Relaxed structures: CaIrO3

Films of CaIrO3 with (0001) faces were cut to different thicknesses. Each has the bulk's composition, and bare surfaces. Indices refer to the conventional cell of the ordered crystal (R-3). The in-plane lattice was held at the bulk's, and all atoms relaxed.

CaIrO3 (R-3), spin-polarized, relaxed in r2SCAN:
{"group": "R-3", "cell": {"a": 5.455, "c": 14.706}, "sites": [["Ca", "6c", 0, 0, 0.1367], ["Ir", "6c", 0, 0, 0.3386], ["O", "18f", 0.014, 0.384, 0.927]]}

CaIrO3 (R-3), spin-polarized, relaxed in PBEsol (doubtful):
{"group": "R-3", "cell": {"a": 5.444, "c": 14.542}, "sites": [["Ca", "6c", 0, 0, 0.1361], ["Ir", "6c", 0, 0, 0.3388], ["O", "18f", 0.0138, 0.3842, 0.9269]]}

The (0001) surface of CaIrO3 (R-3), 4.8 Å film, spin-polarized, relaxed in r2SCAN:
10
Lattice="5.4556 0 0 -2.7278 4.7247 0 0 0 16.9592" pbc="T T F"
Ca 2.728 1.575 6.72
O -0.678 1.575 7.413
O 1.703 3.35 7.413
O -1.025 4.525 7.413
Ir 0 0 8.48
Ir 0 3.15 8.48
O 0.678 1.575 9.546
O -1.703 3.35 9.546
O 1.025 4.525 9.546
Ca 2.728 1.575 10.239

The (0001) surface of CaIrO3 (R-3), 4.8 Å film, spin-polarized, relaxed in PBEsol:
10
Lattice="5.4441 0 0 -2.7221 4.7148 0 0 0 16.9592" pbc="T T F"
Ca 2.722 1.572 6.738
O -0.687 1.572 7.426
O 1.705 3.334 7.426
O -1.017 4.524 7.426
Ir 0 0 8.48
Ir 0 3.143 8.48
O 0.687 1.572 9.533
O -1.705 3.334 9.533
O 1.017 4.524 9.533
Ca 2.722 1.572 10.221

The (0001) surface of CaIrO3 (R-3), 9.7 Å film, spin-polarized, relaxed in r2SCAN:
20
Lattice="5.4556 0 0 -2.7278 4.7247 0 0 0 21.8061" pbc="T T F"
O -0.499 1.544 7.262
O 1.64 3.52 7.262
O -1.141 4.385 7.262
Ca 2.728 1.575 7.516
Ir 0 3.15 8.272
Ir 0 0 8.376
O 0.929 1.64 9.353
O -1.773 3.1 9.353
O 0.843 4.71 9.353
Ca 2.728 1.575 10.75
Ca 0 3.15 11.056
O 1.885 0.015 12.453
O 4.5 1.625 12.453
O 1.799 3.085 12.453
Ir 0 0 13.43
Ir 2.728 1.575 13.535
Ca 0 3.15 14.291
O 3.869 0.34 14.544
O 1.088 1.204 14.544
O 3.227 3.18 14.544

The (0001) surface of CaIrO3 (R-3), 9.7 Å film, spin-polarized, relaxed in PBEsol:
20
Lattice="5.4441 0 0 -2.7221 4.7148 0 0 0 21.8061" pbc="T T F"
O -0.508 1.539 7.287
O 1.643 3.505 7.287
O -1.135 4.385 7.287
Ca 2.722 1.572 7.563
Ir 0 3.143 8.291
Ir 0 0 8.397
O 0.93 1.631 9.363
O -1.775 3.094 9.363
O 0.845 4.705 9.363
Ca 2.722 1.572 10.755
Ca 0 3.143 11.052
O 1.877 0.01 12.443
O 4.497 1.62 12.443
O 1.792 3.084 12.443
Ir 0 0 13.409
Ir 2.722 1.572 13.515
Ca 0 3.143 14.243
O 3.857 0.33 14.519
O 1.079 1.21 14.519
O 3.23 3.175 14.519

The (0001) surface of CaIrO3 (R-3), 14.5 Å film, spin-polarized, relaxed in r2SCAN:
30
Lattice="5.4556 0 0 -2.7278 4.7247 0 0 0 26.6529" pbc="T T F"
O -0.51 1.549 7.209
O 1.642 3.509 7.209
O -1.132 4.392 7.209
Ca 2.728 1.575 7.388
Ir 0 3.15 8.232
Ir 0 0 8.319
O 0.89 1.64 9.299
O -1.752 3.134 9.299
O 0.862 4.675 9.299
Ca 2.728 1.575 10.584
Ca 0 3.15 11.204
O 1.76 0.205 12.257
O 4.398 1.422 12.257
O 2.025 3.098 12.257
Ir 0 0 13.248
Ir 2.728 1.575 13.405
O 3.785 0.153 14.396
O 0.967 1.37 14.396
O 3.431 3.202 14.396
Ca 0 3.15 15.449
Ca 0 0 16.069
O -0.862 1.624 17.354
O 1.752 3.166 17.354
O -0.89 4.659 17.354
Ir 2.728 1.575 18.334
Ir 0 3.15 18.421
Ca 0 0 19.265
O 3.238 0.026 19.444
O 1.132 1.908 19.444
O 3.814 2.791 19.444

The (0001) surface of CaIrO3 (R-3), 14.5 Å film, spin-polarized, relaxed in PBEsol:
30
Lattice="5.4441 0 0 -2.7221 4.7148 0 0 0 26.6529" pbc="T T F"
O -0.519 1.545 7.254
O 1.643 3.493 7.254
O -1.125 4.392 7.254
Ca 2.722 1.572 7.47
Ir 0 3.143 8.271
Ir 0 0 8.355
O 0.894 1.628 9.321
O -1.759 3.127 9.321
O 0.865 4.675 9.321
Ca 2.722 1.572 10.617
Ca 0 3.143 11.241
O 1.761 0.198 12.266
O 4.393 1.426 12.266
O 2.013 3.091 12.266
Ir 0 0 13.247
Ir 2.722 1.572 13.406
O 3.774 0.146 14.387
O 0.962 1.374 14.387
O 3.431 3.195 14.387
Ca 0 3.143 15.412
Ca 0 0 16.036
O -0.865 1.612 17.332
O 1.759 3.16 17.332
O -0.894 4.658 17.332
Ir 2.722 1.572 18.298
Ir 0 3.143 18.382
Ca 0 0 19.183
O 3.241 0.027 19.399
O 1.125 1.895 19.399
O 3.801 2.793 19.399

The (0001) surface of CaIrO3 (R-3), 19.4 Å film, spin-polarized, relaxed in r2SCAN:
40
Lattice="5.4556 0 0 -2.7278 4.7247 0 0 0 31.4998" pbc="T T F"
O -0.508 1.548 7.206
O 1.641 3.511 7.206
O -1.133 4.39 7.206
Ca 2.728 1.575 7.406
Ir 0 3.15 8.226
Ir 0 0 8.316
O 0.899 1.64 9.295
O -1.757 3.126 9.295
O 0.858 4.684 9.295
Ca 2.728 1.575 10.606
Ca 0 3.15 11.152
O 1.791 0.165 12.28
O 4.417 1.468 12.28
O 1.975 3.091 12.28
Ir 0 0 13.263
Ir 2.728 1.575 13.422
O 3.841 0.221 14.42
O 0.998 1.288 14.42
O 3.344 3.216 14.42
Ca 0 3.15 15.227
Ca 0 0 16.273
O -0.998 1.862 17.08
O 1.614 2.929 17.08
O -0.616 4.658 17.08
Ir 2.728 1.575 18.077
Ir 0 3.15 18.237
O 3.48 0.058 19.219
O 1.038 1.681 19.219
O 3.665 2.985 19.219
Ca 0 0 20.348
Ca 2.728 1.575 20.893
O 1.757 0.024 22.205
O 4.556 1.51 22.205
O 1.87 3.191 22.205
Ir 0 3.15 23.184
Ir 0 0 23.274
Ca 2.728 1.575 24.093
O 0.508 1.602 24.294
O -1.594 3.484 24.294
O 1.087 4.363 24.294

The (0001) surface of CaIrO3 (R-3), 19.4 Å film, spin-polarized, relaxed in PBEsol:
40
Lattice="5.4441 0 0 -2.7221 4.7148 0 0 0 31.4998" pbc="T T F"
O -0.517 1.544 7.269
O 1.643 3.495 7.269
O -1.127 4.39 7.269
Ca 2.722 1.572 7.501
Ir 0 3.143 8.284
Ir 0 0 8.371
O 0.9 1.628 9.336
O -1.762 3.121 9.336
O 0.862 4.68 9.336
Ca 2.722 1.572 10.653
Ca 0 3.143 11.207
O 1.787 0.164 12.304
O 4.408 1.465 12.304
O 1.971 3.085 12.304
Ir 0 0 13.278
Ir 2.722 1.572 13.44
O 3.826 0.211 14.425
O 0.992 1.296 14.425
O 3.348 3.207 14.425
Ca 0 3.143 15.241
Ca 0 0 16.258
O -0.992 1.847 17.075
O 1.619 2.932 17.075
O -0.626 4.65 17.075
Ir 2.722 1.572 18.06
Ir 0 3.143 18.222
O 3.473 0.058 19.196
O 1.036 1.678 19.196
O 3.657 2.979 19.196
Ca 0 0 20.292
Ca 2.722 1.572 20.846
O 1.762 0.022 22.164
O 4.544 1.515 22.164
O 1.86 3.177 22.164
Ir 0 3.143 23.129
Ir 0 0 23.216
Ca 2.722 1.572 23.999
O 0.517 1.599 24.23
O -1.596 3.468 24.23
O 1.079 4.363 24.23
